Relaxed structures: TiNbO4

Films of TiNbO4 with (100) faces were cut to different thicknesses. Each has the bulk's composition, and bare surfaces. The in-plane lattice was held at the bulk's, and all atoms relaxed.

TiNbO4 (P-421m), relaxed in LDA (GPAW):
{"group": "P-42_1m", "cell": {"a": 4.671, "c": 5.907}, "sites": [["Nb", "2c", 0, 0.5, 0.1317], ["O", "4e", 0.1984, 0.6984, 0.8752], ["O", "4e", 0.1998, 0.6998, 0.3758], ["Ti", "2c", 0, 0.5, 0.6226]]}

The (100) surface of TiNbO4 (P-421m), 4.7 Å film, relaxed in LDA (GPAW):
12
Lattice="4.6701 0 0 0 5.9106 0 0 0 17.2194" pbc="T T F"
O 4.112 5.143 6.371
O 3.834 2.269 6.524
Nb 4.416 0.744 7.386
Ti 4.463 3.704 7.519
O 0.941 2.198 8.291
O 0.913 5.215 8.395
O 3.248 0.695 8.824
O 3.276 3.712 8.929
Ti 2.128 2.207 9.701
Nb 2.081 5.167 9.834
O 1.499 3.642 10.696
O 1.777 0.767 10.849

The (100) surface of TiNbO4 (P-421m), 7.0 Å film, relaxed in LDA (GPAW):
18
Lattice="4.6701 0 0 0 5.9106 0 0 0 19.5611" pbc="T T F"
O 4.086 2.217 6.498
O 4.109 5.175 6.514
Nb 4.578 0.755 7.521
Ti 0.056 3.683 7.494
O 1.176 2.19 8.217
O 1.19 5.207 8.204
O 3.496 3.693 8.823
O 3.389 0.742 8.898
Ti 2.335 2.378 9.781
Nb 2.335 5.01 9.781
O 1.282 0.742 10.663
O 1.174 3.693 10.738
O 3.494 2.19 11.344
O 3.48 5.207 11.357
Nb 0.092 0.755 12.041
Ti 4.614 3.683 12.067
O 0.561 5.175 13.047
O 0.584 2.217 13.063

The (100) surface of TiNbO4 (P-421m), 9.4 Å film, relaxed in LDA (GPAW):
24
Lattice="4.6701 0 0 0 5.9106 0 0 0 21.9029" pbc="T T F"
O 4.092 2.194 6.463
O 4.003 5.149 6.525
Nb 4.496 0.727 7.537
Ti 4.59 3.666 7.502
O 1.071 5.18 8.246
O 1.012 2.185 8.306
O 3.242 0.765 8.833
O 3.317 3.602 8.782
Nb 2.328 5.029 9.835
Ti 2.162 2.34 9.85
O 1.259 0.645 10.663
O 1.119 3.83 10.703
O 3.454 2.08 11.2
O 3.594 5.266 11.24
Nb 4.663 0.882 12.068
Ti 4.497 3.571 12.053
O 0.982 2.309 13.121
O 0.907 5.145 13.07
O 3.347 3.726 13.597
O 3.406 0.731 13.657
Ti 2.255 2.245 14.401
Nb 2.161 5.184 14.366
O 1.668 0.762 15.378
O 1.757 3.716 15.44
